Crystal record: Zn2Sn2GeO8 (C2)

This crystal was derived from Zn2Ge3O8 (C2/m) by replacing 66.7% of the Ge by Sn in an ordered pattern.

Structure relaxed by r2SCAN in our DFT code. Also run on that structure: the hybrid HSE06 (our DFT code). Relaxed separately: PBEsol (our DFT code).

Computing times, on virtual CPUs of a shared AMD EPYC server
Method | k-points | One run
r2SCAN (our DFT code) | 6×6×6 | 2.3 min on 1 CPU
PBEsol (our DFT code) | 6×6×6 | 2.1 min on 1 CPU
r2SCAN+D3(BJ)-ATM (our DFT code) | 6×6×6 | 98 s on 1 CPU
HSE06 (our DFT code) | 3×3×3 | 70 s on 1 CPU
HSE06+BSE (VASP) | 5×5×5 | not given
One run is the wall time to compute the 13-atom cell from scratch, at fixed geometry with those k-points, plus any analysis of its bands, orbitals and charges, which differs between methods. The time of a method with +BSE in its name includes its semilocal bands and screening, but not the run whose gap it borrows.

A machine-learned potential finds that this structure, once disturbed, distorts and gains at least 19 meV per atom.

{"space_group": "C2 (No. 5)", "abc_angstrom": [9.885, 5.945, 5.264], "angles": [90, 101.21, 90], "sites": [["O", "4c", 0.1024, 0.9854, 0.3757], ["O", "4c", 0.1034, 0.521, 0.3794], ["O", "4c", 0.1242, 0.2285, 0.8713], ["O", "4c", 0.3792, 0.2642, 0.1585], ["Zn", "4c", 0.2009, 0.5047, 0.0868], ["Sn", "2a", 0, 0.9859, 0], ["Sn", "2b", 0, 0.2611, 0.5], ["Ge", "2b", 0, 0.7454, 0.5]]}

Band gap (eV): r2SCAN gives 2.30, HSE06 gives 3.49, PBEsol gives 1.59
Formation energy (eV/atom): r2SCAN gives −1.692, PBEsol gives −1.582
Volume per atom (Å³): r2SCAN gives 11.67, PBEsol gives 11.71
Mean static permittivity: r2SCAN gives 11.8, PBEsol gives 12.7
Harmonic-mean electron mass (m_e): r2SCAN gives 0.262, PBEsol gives 0.234
Mean electronic permittivity: r2SCAN gives 3.90, PBEsol gives 4.35

In r2SCAN the valence edge is mainly O p; the conduction edge is mainly Zn s, O s and Sn s. Excitons were added by the Bethe-Salpeter equation (HSE06+BSE, in VASP), on r2SCAN bands moved rigidly to the gap of HSE06. The equation's k-mesh and limited bands can put its refractive index 5% off, or 10% near the absorption edge. HSE06's gap is often 1 to 3 eV too narrow in a wide-gap crystal, and about 1 eV in a thin film, which puts the excitons too low by as much, and an index up to 15% too high. In HSE06+BSE, the mean refractive index at 589 nm is 2.03.

At 0 K, r2SCAN finds no imaginary vibration at the zone centre, though PBEsol finds it unstable against strain.